Computed properties of Ni4TiSi3 (Cmm2)

This crystal was derived from Ni4GeSi3 (Cmm2; itself made from NiSi by substitution) by replacing Ge by Ti.

Method
PBEsol: plane-wave DFT (our DFT code), gave the structure
HSE06: hybrid DFT (our DFT code), relaxed for itself
MACE-MPA-0: machine-learned potential, relaxed for itself

Computing times, on virtual CPUs of a shared AMD EPYC server
Method | k-points | One run
PBEsol (our DFT code) | 9×9×8 | 64 s on 1 CPU
OFR2 (VASP) | 9×9×8 | not given
r2SCAN (our DFT code) | 9×9×8 | 77 s on 1 CPU
HSE06 (our DFT code) | 7×7×7 | 75 s on 4 CPUs
RPA@r2SCAN (VASP) | n/a | not given
MACE-MPA-0 | n/a | under 1 s on 1 CPU
One run is the wall time to compute the 8-atom cell from scratch, at fixed geometry with those k-points, plus any analysis of its bands, orbitals and charges, which differs between methods. The RPA's time for a cell covers about twenty starts of its program, on the primitive cell and several k-meshes, which count as one run.

The cell's proportions changed by 40% as it relaxed. The properties listed below are for a state with no moment on Ni. HSE06 tends to make a metal's bands too wide and its moments too large, so a GGA is often nearer to measurement. The density of states is a broadened average over interpolated bands, and can be 20% or more from the value at the Fermi level itself.

Structure
The crystal is orthorhombic (Cmm2). Its primitive cell in extended XYZ format, in Å:
8
Lattice="3.6338 -2.5844 0 3.6338 2.5844 0 0 0 4.9505" pbc="T T T"
Si 1.817 -1.292 0.829
Si 3.634 0 4.001
Si 1.817 1.292 0.829
Ni 0 0 1.821
Ni 1.817 -1.292 3.173
Ni 3.634 0 1.639
Ni 1.817 1.292 3.173
Ti 0 0 4.337

Stability
At 0 K, PBEsol finds no imaginary vibration at the zone centre. The RPA's numerical error is about 5 meV per atom in a crystal with a clear gap and 15 in one without, or at times three times that, so it doesn't resolve smaller differences. Its formation energies count from magnetic elements whose own energies can be 0.1 to 0.2 eV per atom off. In RPA@r2SCAN (VASP), at the PBEsol geometry and so with some strain energy, this crystal's formation energy from the elements is −0.321 eV/atom.

Properties
Property | Method and value
Formation energy (eV/atom) | PBEsol gives −0.504, HSE06 gives −0.434, MACE-MPA-0 gives −0.439
Volume per atom (Å³) | PBEsol gives 11.62, HSE06 gives 11.66, MACE-MPA-0 gives 11.93
Bulk modulus (GPa) | PBEsol gives 186, MACE-MPA-0 gives 146
Density of states at E_F (states/eV per atom) | PBEsol gives 0.40, HSE06 gives 0.23
Shear modulus (GPa) | PBEsol gives 58, MACE-MPA-0 gives 39
Debye temperature from elasticity (K) | PBEsol gives 442, MACE-MPA-0 gives 362

It has no band gap in PBEsol, and the states at the Fermi level are mainly Ni d and Ti d. It has none in HSE06 either.